Crystal record: MgCdZnSe3 (R3m)

MgCdZnSe3 was built from MgCdZnS3 (R3m; itself made from ZnS by substitution) by replacing S by Se.

Structure relaxed by r2SCAN in our DFT code. Also run on that structure: the hybrid HSE06 (our DFT code). Relaxed separately: PBEsol (our DFT code).

Computing times, on virtual CPUs of a shared AMD EPYC server
Method | k-points | One run
r2SCAN (our DFT code) | 7×7×7 | 1.7 min on 1 CPU
PBEsol (our DFT code) | 7×7×7 | 39 s on 1 CPU
LMBJ (VASP) | 7×7×7 | not given
HSE06 (our DFT code) | 4×4×4 | 64 s on 2 CPUs
HISS (our DFT code) | 4×4×4 | 73 s on 2 CPUs
One run is the wall time to compute the 6-atom cell from scratch, at fixed geometry with those k-points, plus any analysis of its bands, orbitals and charges, which differs between methods.

For the thermal conductivity, force constants were fitted to randomly displaced supercells, with k-meshes of their own, for the phonons' Boltzmann equation with three-phonon, four-phonon and isotope scattering. The crystal is perfect, ordered and at its 0 K volume, and conduction and scattering by electrons are left out. With r2SCAN or PBEsol, half of about 90 measured crystals came within a fifth and nine in ten within a factor of 2, not counting the softest and most anharmonic, for which no value is given. A random alloy can conduct several times less than an ordered one, and tens of times less if its masses differ widely. A learned potential lacks long-range dipole forces, and is typically 10 to 25% from DFT.

data_MgCdZnSe3
_symmetry_space_group_name_H-M 'R3m'
_symmetry_Int_Tables_number 160
_cell_length_a 4.175
_cell_length_b 4.175
_cell_length_c 30.914
_cell_angle_alpha 90
_cell_angle_beta 90
_cell_angle_gamma 120
loop_
_atom_site_label
_atom_site_fract_x
_atom_site_fract_y
_atom_site_fract_z
Mg1 0 0 0.5585
Se1 0 0 0.9193
Se2 0 0 0.4753
Se3 0 0 0.6896
Zn1 0 0 0.9988
Cd1 0 0 0.7752

Band gap (eV): r2SCAN gives 1.66, HSE06 gives 2.13, PBEsol gives 1.06
Formation energy (eV/atom): r2SCAN gives −1.005, PBEsol gives −0.797
Volume per atom (Å³): r2SCAN gives 25.92, PBEsol gives 25.50
Mean lattice thermal conductivity at 300 K (W/(m K)): r2SCAN gives 5.98

In r2SCAN the gap is direct; the valence edge is mainly Se p; the conduction edge is mainly Zn s, Se s and Cd s.

At 0 K, r2SCAN finds no imaginary vibration at the zone centre.